Relaxed structures: TaMo3Se6Te2

In TaMo3Se6Te2, one Te atom in 4 (next to 1 Mo and 2 Ta) was replaced by Br or I. All runs used one cell of 24 atoms, in which the atoms and the lattice relaxed.

TaMo3Se6Te2 (P1), relaxed in r2SCAN+D3(BJ):
24
Lattice="-0.0013 6.7942 0.0003 1.2 -3.3976 -5.7631 -13.5673 -1.696 0.069" pbc="T T T"
Se -7.291 -3.395 -5.632
Se -7.291 0.002 -5.632
Se -0.579 -1.699 -5.122
Se -0.579 1.698 -5.122
Mo -2.386 -0.001 -4.545
Mo -2.387 3.396 -4.545
Mo -9.288 -3.395 -4.064
Mo -9.289 0.002 -4.064
Te -11.308 -1.697 -3.447
Te -11.309 1.7 -3.447
Te -4.643 0.002 -3.019
Te -4.644 3.4 -3.019
Se -7.948 -1.696 -2.738
Se -7.949 1.701 -2.738
Se -1.189 0.001 -2.288
Se -1.189 3.398 -2.288
Ta -2.969 1.699 -1.618
Ta -2.97 5.096 -1.618
Mo -9.91 -1.697 -1.122
Mo -9.911 1.7 -1.122
Se -11.7 0.001 -0.524
Se -11.701 3.399 -0.523
Se -4.996 1.698 -0.044
Se -4.997 5.095 -0.044

TaMo3Se6Te2 (P1), relaxed in rVV10:
24
Lattice="-0.0008 6.9005 0.0013 1.2213 -3.4515 -5.8526 -13.7059 -1.7235 0.0918" pbc="T T T"
Se -7.337 -3.45 -5.697
Se -7.337 0 -5.697
Se -0.561 -1.727 -5.198
Se -0.561 1.724 -5.198
Mo -2.408 -0.002 -4.62
Mo -2.409 3.448 -4.619
Mo -9.371 -3.45 -4.107
Mo -9.372 0.001 -4.106
Te -11.428 -1.724 -3.483
Te -11.429 1.726 -3.483
Te -4.706 0.001 -3.066
Te -4.707 3.452 -3.065
Se -8.007 -1.724 -2.757
Se -8.007 1.726 -2.756
Se -1.186 0 -2.319
Se -1.186 3.45 -2.319
Ta -3.001 1.725 -1.635
Ta -3.001 5.175 -1.634
Mo -10.006 -1.724 -1.119
Mo -10.006 1.726 -1.118
Se -11.83 0.001 -0.513
Se -11.831 3.452 -0.512
Se -5.07 1.725 -0.047
Se -5.07 5.175 -0.047

TaMo3Se6Te2 (P1), relaxed in HSE06+D3(BJ):
24
Lattice="-0.005 6.5799 -0.002 1.1837 -3.2891 -5.6432 -13.055 -1.635 0.1318" pbc="T T T"
Se -6.931 -3.281 -5.463
Se -6.934 0.009 -5.464
Se -0.452 -1.641 -4.992
Se -0.455 1.649 -4.993
Mo -2.267 0.003 -4.427
Mo -2.27 3.293 -4.428
Mo -8.921 -3.283 -3.934
Mo -8.924 0.007 -3.935
Te -10.937 -1.639 -3.338
Te -10.939 1.65 -3.339
Te -4.545 0.003 -2.974
Te -4.547 3.293 -2.975
Se -7.579 -1.637 -2.616
Se -7.582 1.653 -2.617
Se -1.03 0.006 -2.207
Se -1.032 3.296 -2.208
Ta -2.83 1.65 -1.562
Ta -2.833 4.94 -1.563
Mo -9.544 -1.638 -1.054
Mo -9.547 1.652 -1.055
Se -11.341 0.006 -0.472
Se -11.343 3.295 -0.473
Se -4.865 1.647 -0.036
Se -4.868 4.937 -0.037

Br substituting for Te (next to 1 Mo and 2 Ta) in TaMo3Se6Te2 (P1), 1 in 4, relaxed in r2SCAN+D3(BJ):
24
Lattice="-0.0001 6.7605 -0.0003 1.2065 -3.38 -5.7303 -13.5348 -1.6899 0.0919" pbc="T T T"
Se -7.242 -3.38 -5.562
Se -7.245 0.001 -5.569
Se -0.583 -1.702 -5.102
Se -0.584 1.702 -5.103
Mo -2.391 0 -4.524
Mo -2.397 3.38 -4.54
Mo -9.251 -3.38 -4.013
Mo -9.245 0.001 -4.011
Te -11.273 -1.688 -3.408
Te -11.273 1.689 -3.407
Te -4.665 0 -3.021
Br -4.478 3.38 -2.965
Se -7.9 -1.694 -2.69
Se -7.899 1.695 -2.689
Se -1.186 0 -2.266
Se -1.211 3.38 -2.277
Ta -2.996 1.666 -1.608
Ta -2.996 5.094 -1.609
Mo -9.871 -1.689 -1.09
Mo -9.871 1.69 -1.089
Se -11.667 0 -0.501
Se -11.666 3.381 -0.499
Se -5.025 1.696 -0.061
Se -5.026 5.064 -0.061

Br substituting for Te (next to 1 Mo and 2 Ta) in TaMo3Se6Te2 (P1), 1 in 4, relaxed in rVV10:
24
Lattice="-0.0001 6.8707 -0.0004 1.2241 -3.435 -5.8231 -13.67 -1.7175 0.1065" pbc="T T T"
Se -7.288 -3.435 -5.64
Se -7.293 0.001 -5.649
Se -0.572 -1.729 -5.183
Se -0.572 1.729 -5.183
Mo -2.414 0 -4.597
Mo -2.422 3.436 -4.617
Mo -9.334 -3.435 -4.067
Mo -9.328 0.001 -4.065
Te -11.392 -1.715 -3.453
Te -11.393 1.717 -3.451
Te -4.727 0 -3.068
Br -4.539 3.435 -3.011
Se -7.957 -1.722 -2.72
Se -7.957 1.723 -2.72
Se -1.183 0 -2.299
Se -1.214 3.435 -2.311
Ta -3.028 1.69 -1.63
Ta -3.028 5.18 -1.63
Mo -9.966 -1.716 -1.095
Mo -9.965 1.716 -1.095
Se -11.795 0 -0.498
Se -11.793 3.435 -0.496
Se -5.097 1.724 -0.062
Se -5.097 5.146 -0.062

Br substituting for Te (next to 1 Mo and 2 Ta) in TaMo3Se6Te2 (P1), 1 in 4, relaxed in HSE06+D3(BJ):
24
Lattice="0.0013 6.6159 -0.0022 1.1862 -3.3058 -5.6044 -12.9949 -1.6566 0.1579" pbc="T T T"
Se -6.869 -3.308 -5.385
Se -6.873 0 -5.397
Se -0.465 -1.661 -4.959
Se -0.466 1.664 -4.96
Mo -2.266 0.001 -4.399
Mo -2.269 3.31 -4.414
Mo -8.869 -3.309 -3.877
Mo -8.861 0.001 -3.875
Te -10.877 -1.651 -3.296
Te -10.878 1.652 -3.296
Te -4.533 -0.001 -2.949
Br -4.337 3.308 -2.895
Se -7.513 -1.661 -2.57
Se -7.512 1.66 -2.571
Se -1.037 -0.001 -2.187
Se -1.058 3.308 -2.197
Ta -2.857 1.63 -1.562
Ta -2.856 4.985 -1.563
Mo -9.483 -1.654 -1.019
Mo -9.482 1.65 -1.02
Se -11.28 -0.002 -0.452
Se -11.276 3.306 -0.451
Se -4.886 1.661 -0.045
Se -4.885 4.954 -0.045

I substituting for Te (next to 1 Mo and 2 Ta) in TaMo3Se6Te2 (P1), 1 in 4, relaxed in r2SCAN+D3(BJ):
24
Lattice="-0.0005 6.7977 -0.0001 1.2013 -3.3988 -5.752 -13.5812 -1.6985 0.0699" pbc="T T T"
Se -7.305 -3.398 -5.62
Se -7.304 0.002 -5.619
Se -0.565 -1.705 -5.113
Se -0.566 1.704 -5.113
Mo -2.379 3.398 -4.568
Mo -2.373 -0.001 -4.531
Mo -9.305 -3.398 -4.054
Mo -9.303 0.003 -4.054
Te -11.323 -1.697 -3.443
Te -11.325 1.701 -3.44
Te -4.643 -0.001 -3.02
I -4.643 3.398 -3.015
Se -7.963 -1.697 -2.729
Se -7.962 1.701 -2.728
Se -1.163 -0.001 -2.274
Se -1.218 3.398 -2.288
Ta -2.971 1.661 -1.599
Ta -2.972 5.136 -1.599
Mo -9.927 -1.699 -1.118
Mo -9.926 1.702 -1.117
Se -11.716 0.002 -0.523
Se -11.717 3.4 -0.523
Se -4.998 1.709 -0.05
Se -4.998 5.087 -0.05

I substituting for Te (next to 1 Mo and 2 Ta) in TaMo3Se6Te2 (P1), 1 in 4, relaxed in rVV10:
24
Lattice="0 6.9103 0.0001 1.2194 -3.4553 -5.8446 -13.7223 -1.7276 0.0849" pbc="T T T"
Se -7.356 -3.456 -5.697
Se -7.354 0 -5.696
Se -0.555 -1.733 -5.194
Se -0.555 1.733 -5.194
Mo -2.398 0 -4.606
Mo -2.404 3.455 -4.646
Mo -9.392 -3.456 -4.105
Mo -9.39 0.001 -4.106
Te -11.445 -1.727 -3.485
Te -11.448 1.727 -3.482
Te -4.707 0 -3.069
I -4.703 3.455 -3.062
Se -8.024 -1.727 -2.758
Se -8.024 1.727 -2.757
Se -1.161 0 -2.31
Se -1.222 3.455 -2.324
Ta -3.004 1.686 -1.621
Ta -3.004 5.224 -1.621
Mo -10.025 -1.729 -1.121
Mo -10.025 1.729 -1.12
Se -11.848 0 -0.518
Se -11.849 3.455 -0.518
Se -5.071 1.738 -0.054
Se -5.071 5.172 -0.054

I substituting for Te (next to 1 Mo and 2 Ta) in TaMo3Se6Te2 (P1), 1 in 4, relaxed in HSE06+D3(BJ):
24
Lattice="-0.0017 6.6498 0.0003 1.1798 -3.3254 -5.6236 -13.036 -1.6591 0.1301" pbc="T T T"
Se -6.926 -3.323 -5.446
Se -6.925 0.003 -5.444
Se -0.454 -1.664 -4.97
Se -0.456 1.665 -4.97
Mo -2.255 0 -4.405
Mo -2.257 3.325 -4.44
Mo -8.914 -3.324 -3.918
Mo -8.913 0.004 -3.918
Te -10.919 -1.66 -3.331
Te -10.924 1.665 -3.328
Te -4.519 0.001 -2.951
I -4.499 3.325 -2.942
Se -7.569 -1.659 -2.61
Se -7.569 1.665 -2.609
Se -1.019 0.001 -2.199
Se -1.067 3.326 -2.209
Ta -2.838 1.626 -1.555
Ta -2.839 5.025 -1.555
Mo -9.531 -1.661 -1.048
Mo -9.531 1.666 -1.048
Se -11.32 0.002 -0.475
Se -11.322 3.327 -0.474
Se -4.865 1.674 -0.037
Se -4.866 4.977 -0.037
